Relaxed structures: CeAgSb2

Films of CeAgSb2 with (100) faces were cut to different thicknesses. Each has the bulk's composition, and bare surfaces. The in-plane lattice was held at the bulk's, and all atoms relaxed.

CeAgSb2 (P4/nmm), spin-polarized, relaxed in PBEsol (VASP):
{"group": "P4/nmm", "origin": 2, "cell": {"a": 4.351, "c": 10.178}, "sites": [["Ag", "2b", 0.25, 0.75, 0.5], ["Ce", "2c", 0.25, 0.25, 0.7623], ["Sb", "2a", 0.25, 0.75, 0], ["Sb", "2c", 0.25, 0.25, 0.3181]]}

The (100) surface of CeAgSb2 (P4/nmm), 4.4 Å film, spin-polarized, relaxed in PBEsol (VASP):
8
Lattice="4.3506 0 0 0 10.1783 0 0 0 15.1754" pbc="T T F"
Sb 2.175 5.488 5.779
Ag 0 4.066 6.603
Sb 0 0.529 6.767
Ce 0 7.442 6.84
Ce 2.175 2.736 8.335
Sb 2.175 9.65 8.408
Ag 2.175 6.112 8.573
Sb 0 4.691 9.396

The (100) surface of CeAgSb2 (P4/nmm), 6.5 Å film, spin-polarized, relaxed in PBEsol (VASP):
12
Lattice="4.3506 0 0 0 10.1783 0 0 0 17.3508" pbc="T T F"
Sb 2.175 6.741 6.384
Sb 0 0.119 6.507
Ce 2.175 2.51 6.596
Ag 0 5.115 6.738
Sb 2.175 0.067 8.675
Sb 0 3.047 8.675
Ag 2.175 5.12 8.675
Ce 0 7.782 8.675
Ag 0 5.115 10.612
Sb 0 0.119 10.844
Ce 2.175 2.51 10.755
Sb 2.175 6.741 10.967

The (100) surface of CeAgSb2 (P4/nmm), 8.7 Å film, spin-polarized, relaxed in PBEsol (VASP):
16
Lattice="4.3506 0 0 0 10.1783 0 0 0 19.5262" pbc="T T F"
Sb 2.175 6.512 6.352
Sb 0 0.167 6.47
Ce 2.175 2.558 6.717
Ag 0 4.978 6.837
Ce 0 7.787 8.44
Sb 2.175 0.053 8.635
Ag 2.175 5.058 8.8
Sb 0 3.048 8.87
Ag 0 5.12 10.726
Sb 2.175 7.13 10.656
Sb 0 10.126 10.891
Ce 2.175 2.391 11.086
Ag 2.175 5.201 12.69
Ce 0 7.621 12.81
Sb 2.175 10.012 13.056
Sb 0 3.666 13.174
